Crystal record: Ca2BiSbO6 (R3)

The starting structure is a calculated one from the Alexandria database (agm004952944).

The geometry is from r2SCAN (our DFT code, 500 eV cutoff) under symmetry constraints. Single-point runs followed with G0W0@PBEsol (VASP). Values from PBEsol (our DFT code) follow a separate relaxation.

Computing times, on virtual CPUs of a shared AMD EPYC server
Method | k-points | One run
r2SCAN (our DFT code) | 6×6×6 | 62 s on 1 CPU
PBEsol (our DFT code) | 6×6×6 | 36 s on 1 CPU
r2SCAN+D4 (our DFT code) | 6×6×6 | 38 s on 1 CPU
HSE06 (our DFT code) | 3×3×3 | 32 s on 1 CPU
DD-RSH-CAM (VASP) | 3×3×3 | not given
G0W0@PBEsol (VASP) | 4×4×4 | not given
QSGW (VASP) | 2×2×2 | not given
G0W0+BSE (VASP) | 6×6×6 | not given
One run is the wall time to compute the 10-atom cell from scratch, at fixed geometry with those k-points, plus any analysis of its bands, orbitals and charges, which differs between methods. One run of DD-RSH-CAM (VASP) leaves out the run for its permittivity. The time of a method with +BSE in its name includes its semilocal bands and screening, but not the run whose gap it borrows.

The G0W0@PBEsol gap is rough, as its basis and k-mesh aren't fully converged. Spin-orbit coupling is left out of the properties listed below, though the crystal holds Bi and Sb.

Band gap (eV): r2SCAN gives 2.99, G0W0@PBEsol gives 3.81, PBEsol gives 2.44
Formation energy (eV/atom): r2SCAN gives −2.233, PBEsol gives −2.121
Volume per atom (Å³): r2SCAN gives 14.21, PBEsol gives 14.12
Mean static permittivity: r2SCAN gives 18.0, PBEsol gives 18.8
Bulk modulus (GPa): PBEsol gives 122
Harmonic-mean electron mass (m_e): r2SCAN gives 0.674, PBEsol gives 0.700

In r2SCAN the gap is indirect; the valence edge is mainly O p; the conduction edge is mainly Bi p, O p and Sb s. QSGW tends to overestimate gaps. The self-consistent QSGW in the program VASP gives a band gap of 4.81 eV. Excitons were added by the Bethe-Salpeter equation (G0W0+BSE, in VASP), on r2SCAN bands moved rigidly to the gap of G0W0@PBEsol. In tests, such excitons' binding energies lay 10 to 90% above those of published calculations. The ions are held still. In a polar crystal their screening weakens the real binding, at times severalfold if it is well under 1 eV. The equation's k-mesh and limited bands can put its refractive index 5% off, or 10% near the absorption edge. Too narrow a borrowed gap puts the excitons too low by as much, and an index too high. In G0W0+BSE, the lowest direct exciton's binding energy is 0.48 eV, the lowest bright exciton's energy is 3.58 eV and the mean refractive index at 589 nm is 2.24. The binding energy counts from the smallest direct gap, and that exciton is bright.

At 0 K, r2SCAN finds no imaginary vibration at the zone centre.

The crystal is trigonal (R3). Its primitive cell in POSCAR format:
Ca2BiSbO6
1.0
2.8666 1.655 4.9923
-2.8666 1.655 4.9923
0 -3.31 4.9923
O Ca Sb Bi
6 2 1 1
Direct
0.952 0.1851 0.5453
0.1851 0.5453 0.952
0.5453 0.952 0.1851
0.4039 0.0965 0.642
0.0965 0.642 0.4039
0.642 0.4039 0.0965
0.9996 0.9996 0.9996
0.5091 0.5091 0.5091
0.293 0.293 0.293
0.78 0.78 0.78